Relaxed structures: Sn3Si4C3Ge4

Hydrostatic pressure was applied to Sn3Si4C3Ge4. The atoms and the lattice relaxed at each pressure.

Sn3Si4C3Ge4 (R3m), unstable to distortion according to a learned potential, relaxed in rVV10:
{"group": "R3m", "cell": {"a": 3.35, "c": 83.093}, "sites": [["C", "3a", 0, 0, 0.5271], ["C", "3a", 0, 0, 0.6768], ["C", "3a", 0, 0, 0.8312], ["Ge", "3a", 0, 0, 0.1203], ["Ge", "3a", 0, 0, 0.261], ["Ge", "3a", 0, 0, 0.3838], ["Ge", "3a", 0, 0, 0.9739], ["Si", "3a", 0, 0, 0.0031], ["Si", "3a", 0, 0, 0.2908], ["Si", "3a", 0, 0, 0.6999], ["Si", "3a", 0, 0, 0.8538], ["Sn", "3a", 0, 0, 0.1535], ["Sn", "3a", 0, 0, 0.4203], ["Sn", "3a", 0, 0, 0.5547]]}

Sn3Si4C3Ge4 (R3m), at 2 GPa, relaxed in r2SCAN+rVV10:
{"group": "R3m", "cell": {"a": 3.265, "c": 80.685}, "sites": [["C", "3a", 0, 0, 0.169], ["C", "3a", 0, 0, 0.3232], ["C", "3a", 0, 0, 0.4726], ["Ge", "3a", 0, 0, 0.0263], ["Ge", "3a", 0, 0, 0.6155], ["Ge", "3a", 0, 0, 0.7398], ["Ge", "3a", 0, 0, 0.88], ["Si", "3a", 0, 0, 0.146], ["Si", "3a", 0, 0, 0.2997], ["Si", "3a", 0, 0, 0.7098], ["Si", "3a", 0, 0, 0.9969], ["Sn", "3a", 0, 0, 0.4448], ["Sn", "3a", 0, 0, 0.5794], ["Sn", "3a", 0, 0, 0.8468]]}

Sn3Si4C3Ge4 (R3m), at 2 GPa, relaxed in rVV10:
{"group": "R3m", "cell": {"a": 3.317, "c": 82.045}, "sites": [["C", "3a", 0, 0, 0.1685], ["C", "3a", 0, 0, 0.3234], ["C", "3a", 0, 0, 0.4724], ["Ge", "3a", 0, 0, 0.0266], ["Ge", "3a", 0, 0, 0.6158], ["Ge", "3a", 0, 0, 0.7402], ["Ge", "3a", 0, 0, 0.8798], ["Si", "3a", 0, 0, 0.1457], ["Si", "3a", 0, 0, 0.3001], ["Si", "3a", 0, 0, 0.7101], ["Si", "3a", 0, 0, 0.9971], ["Sn", "3a", 0, 0, 0.4445], ["Sn", "3a", 0, 0, 0.5793], ["Sn", "3a", 0, 0, 0.8464]]}

Sn3Si4C3Ge4 (R3m), at 4 GPa, relaxed in r2SCAN+rVV10:
{"group": "R3m", "cell": {"a": 3.238, "c": 79.992}, "sites": [["C", "3a", 0, 0, 0.5277], ["C", "3a", 0, 0, 0.6767], ["C", "3a", 0, 0, 0.8311], ["Ge", "3a", 0, 0, 0.1198], ["Ge", "3a", 0, 0, 0.2594], ["Ge", "3a", 0, 0, 0.3848], ["Ge", "3a", 0, 0, 0.9735], ["Si", "3a", 0, 0, 0.003], ["Si", "3a", 0, 0, 0.2895], ["Si", "3a", 0, 0, 0.7004], ["Si", "3a", 0, 0, 0.8543], ["Sn", "3a", 0, 0, 0.1531], ["Sn", "3a", 0, 0, 0.421], ["Sn", "3a", 0, 0, 0.5556]]}

Sn3Si4C3Ge4 (R3m), at 4 GPa, relaxed in rVV10:
{"group": "R3m", "cell": {"a": 3.288, "c": 81.297}, "sites": [["C", "3a", 0, 0, 0.5278], ["C", "3a", 0, 0, 0.6765], ["C", "3a", 0, 0, 0.8316], ["Ge", "3a", 0, 0, 0.1201], ["Ge", "3a", 0, 0, 0.2592], ["Ge", "3a", 0, 0, 0.3846], ["Ge", "3a", 0, 0, 0.9733], ["Si", "3a", 0, 0, 0.0029], ["Si", "3a", 0, 0, 0.2894], ["Si", "3a", 0, 0, 0.7], ["Si", "3a", 0, 0, 0.8545], ["Sn", "3a", 0, 0, 0.1534], ["Sn", "3a", 0, 0, 0.4209], ["Sn", "3a", 0, 0, 0.5558]]}

Sn3Si4C3Ge4 (R3m), at 6 GPa, relaxed in r2SCAN+rVV10:
{"group": "R3m", "cell": {"a": 3.215, "c": 79.441}, "sites": [["C", "3a", 0, 0, 0.1688], ["C", "3a", 0, 0, 0.3233], ["C", "3a", 0, 0, 0.4721], ["Ge", "3a", 0, 0, 0.0266], ["Ge", "3a", 0, 0, 0.6148], ["Ge", "3a", 0, 0, 0.7411], ["Ge", "3a", 0, 0, 0.8804], ["Si", "3a", 0, 0, 0.1456], ["Si", "3a", 0, 0, 0.2995], ["Si", "3a", 0, 0, 0.7108], ["Si", "3a", 0, 0, 0.9969], ["Sn", "3a", 0, 0, 0.4442], ["Sn", "3a", 0, 0, 0.5787], ["Sn", "3a", 0, 0, 0.8471]]}

Sn3Si4C3Ge4 (R3m), at 6 GPa, relaxed in rVV10:
{"group": "R3m", "cell": {"a": 3.261, "c": 80.706}, "sites": [["C", "3a", 0, 0, 0.528], ["C", "3a", 0, 0, 0.6766], ["C", "3a", 0, 0, 0.8316], ["Ge", "3a", 0, 0, 0.1199], ["Ge", "3a", 0, 0, 0.2587], ["Ge", "3a", 0, 0, 0.3849], ["Ge", "3a", 0, 0, 0.9733], ["Si", "3a", 0, 0, 0.0029], ["Si", "3a", 0, 0, 0.289], ["Si", "3a", 0, 0, 0.7002], ["Si", "3a", 0, 0, 0.8546], ["Sn", "3a", 0, 0, 0.1532], ["Sn", "3a", 0, 0, 0.4211], ["Sn", "3a", 0, 0, 0.556]]}
